Crystal record: NaAgH2F4 (C2/m)

NaAgH2F4 was modelled from NaLiH2F4 (C2/m; itself made from LiF2H by substitution) by replacing Li by Ag.

We optimised the atoms and lattice with plane-wave PBEsol in Quantum ESPRESSO, keeping the symmetry. We then ran the hybrid HSE06@PBE (GPAW) and r2SCAN (GPAW) on the result. For comparison we relaxed it with the machine-learned potential SevenNet-0+D3(BJ).

Computing times, on virtual CPUs of a shared server
Method | k-points | One run
PBEsol (Quantum ESPRESSO) | 8×8×5 | not given
r2SCAN (GPAW) | 8×8×5 | 6.8 min on 2 CPUs
HSE06@PBE (GPAW) | 5×5×3 | 4.5 min on 2 CPUs
SevenNet-0+D3(BJ) | n/a | under 1 s on 1 CPU
One run is the wall time to compute the 8-atom cell from scratch, at fixed geometry with those k-points, plus any analysis of its bands, orbitals and charges, which differs between methods.

Property | Method and value
Band gap (eV) | PBEsol gives 2.40, HSE06@PBE gives 4.52, r2SCAN gives 2.91
Formation energy (eV/atom) | PBEsol gives −1.782, SevenNet-0+D3(BJ) gives −1.776
Volume per atom (Å³) | PBEsol gives 12.93, SevenNet-0+D3(BJ) gives 12.82
Harmonic-mean electron mass (m_e) | PBEsol gives 0.644, r2SCAN gives 0.652
Highest TO phonon at Γ (cm⁻¹) | SevenNet-0+D3(BJ) gives 1461

In PBEsol the gap is direct; the valence edge is mainly Ag d. Local-orbital revPBE in the program SIESTA disagrees on the volume per atom, giving 14.61 Å³.

At 0 K, local-orbital revPBE in the program SIESTA finds no imaginary vibration at the zone centre, though SevenNet-0+D3(BJ) finds almost no stiffness against one strain.

The crystal is monoclinic (C2/m). Its primitive cell in extended XYZ format, in Å:
8
Lattice="4.7605 -1.7574 -0.1159 4.7605 1.7574 -0.1159 -1.167 0 6.2127" pbc="T T T"
H 1.526 0 4.695
H 6.828 0 1.286
Ag 4.177 0 2.99
F 2.64 0 4.91
F 0.387 0 4.514
F 7.967 0 1.467
F 5.714 0 1.071
Na 0 0 0

Na has 6 F at 2.30 to 2.33 Å; Ag has 6 F at 2.45 to 2.46 Å.